Relaxed structures: Fe2Ir

Films of Fe2Ir with (110) faces were cut to different thicknesses. Each has the bulk's composition, and bare surfaces. Indices refer to the conventional cell of the ordered crystal (C2/m). On the cubic axes of the simpler crystal in which Fe and Ir aren't told apart, (110) is of the type {310}. The in-plane lattice was held at the bulk's, and all atoms relaxed.

The (110) surface of Fe2Ir (C2/m), 5.3 Å film, spin-polarized, relaxed in r2SCAN:
12
Lattice="6.0339 0.0152 0 -1.5226 4.6563 0 0 0 17.4137" pbc="T T F"
Ir 1.288 3.675 6.545
Fe 4.693 3.678 6.518
Fe 4.515 0.852 7.233
Fe 1.484 1.072 7.195
Ir 3.15 2.768 8.228
Fe -0.064 2.703 8.363
Fe 0.071 0.092 9.051
Ir 2.891 0.042 9.186
Fe 4.556 1.739 10.218
Fe 1.525 1.959 10.18
Fe -0.175 3.788 10.895
Ir 3.23 3.792 10.868

The (110) surface of Fe2Ir (C2/m), 5.3 Å film, spin-polarized, relaxed in PBEsol:
12
Lattice="6.2328 0 0 -1.5838 4.3891 0 0 0 17.4137" pbc="T T F"
Fe 4.944 3.475 6.575
Ir 1.278 3.54 6.71
Fe 1.468 1.12 7.227
Fe 4.755 0.758 7.315
Ir 3.273 2.604 8.234
Fe -0.21 2.515 8.391
Fe 0.21 0.118 9.023
Ir 2.959 0.028 9.179
Fe 1.478 1.875 10.098
Fe 4.765 1.512 10.187
Ir 3.371 3.481 10.704
Fe -0.295 3.546 10.839

The (110) surface of Fe2Ir (C2/m), 7.9 Å film, spin-polarized, relaxed in r2SCAN:
18
Lattice="6.0339 0.0152 0 -1.5226 4.6563 0 0 0 20.0469" pbc="T T F"
Fe 4.67 3.672 6.417
Ir 1.315 3.739 6.462
Fe 4.563 0.87 7.205
Fe 1.44 1.064 7.161
Ir 3.14 2.774 8.148
Fe -0.066 2.762 8.236
Fe 0.045 0.037 9.083
Ir 2.947 0.046 9.086
Fe 4.577 1.828 10.044
Fe 1.466 1.914 10.003
Fe -0.037 3.69 10.964
Ir 3.095 3.696 10.961
Fe 0.074 0.965 11.811
Ir 2.903 0.968 11.899
Fe 1.48 2.872 12.842
Fe 4.602 2.678 12.885
Fe 1.372 0.07 13.63
Ir 3.205 4.659 13.585

The (110) surface of Fe2Ir (C2/m), 7.9 Å film, spin-polarized, relaxed in PBEsol:
18
Lattice="6.2328 0 0 -1.5838 4.3891 0 0 0 20.0469" pbc="T T F"
Fe 4.889 3.521 6.538
Ir 1.326 3.58 6.689
Fe 1.426 1.111 7.282
Fe 4.818 0.74 7.411
Fe -0.182 2.583 8.307
Ir 3.279 2.622 8.266
Ir 2.967 0.039 9.14
Fe 0.153 0.055 9.129
Fe 1.442 1.899 9.971
Fe 4.791 1.611 10.076
Fe -0.153 3.455 10.918
Ir 3.266 3.471 10.907
Fe 0.182 0.927 11.74
Ir 2.954 0.888 11.781
Fe 1.415 2.77 12.635
Fe 4.807 2.399 12.765
Ir 3.323 4.319 13.358
Fe -0.24 4.378 13.509

The (110) surface of Fe2Ir (C2/m), 10.5 Å film, spin-polarized, relaxed in r2SCAN:
24
Lattice="6.0339 0.0152 0 -1.5226 4.6563 0 0 0 22.6801" pbc="T T F"
Fe 4.669 3.684 6.365
Ir 1.323 3.774 6.409
Fe 1.45 1.095 7.095
Fe 4.568 0.902 7.153
Ir 3.138 2.798 8.107
Fe -0.058 2.783 8.178
Fe 0.046 0.057 9.018
Ir 2.935 0.081 9.02
Fe 4.599 1.837 9.986
Fe 1.446 1.921 9.959
Fe -0.042 3.721 10.879
Ir 3.089 3.709 10.887
Fe 0.053 0.938 11.801
Ir 2.955 0.964 11.793
Fe 1.446 2.837 12.694
Fe 4.599 2.753 12.721
Fe -0.035 4.602 13.662
Ir 3.109 4.593 13.66
Fe 0.068 1.876 14.502
Ir 2.906 1.876 14.573
Fe 1.476 3.772 15.527
Fe 4.595 3.578 15.585
Ir 4.721 0.9 16.271
Fe 1.375 0.99 16.315

The (110) surface of Fe2Ir (C2/m), 10.5 Å film, spin-polarized, relaxed in PBEsol:
24
Lattice="6.2328 0 0 -1.5838 4.3891 0 0 0 22.6801" pbc="T T F"
Fe 4.888 3.517 6.549
Ir 1.325 3.583 6.688
Fe 1.427 1.109 7.278
Fe 4.815 0.738 7.421
Fe -0.175 2.584 8.31
Ir 3.27 2.616 8.257
Fe 0.152 0.049 9.124
Ir 2.978 0.05 9.152
Fe 1.425 1.891 9.986
Fe 4.799 1.616 10.079
Fe -0.149 3.473 10.909
Ir 3.261 3.488 10.928
Fe 0.149 0.914 11.771
Ir 2.971 0.9 11.752
Fe 1.434 2.772 12.601
Fe 4.807 2.496 12.694
Ir 3.255 4.338 13.528
Fe -0.152 4.339 13.556
Fe 0.175 1.804 14.37
Ir 2.963 1.772 14.423
Fe 1.417 3.649 15.259
Fe 4.806 3.278 15.402
Ir 4.908 0.805 15.992
Fe 1.344 0.87 16.131
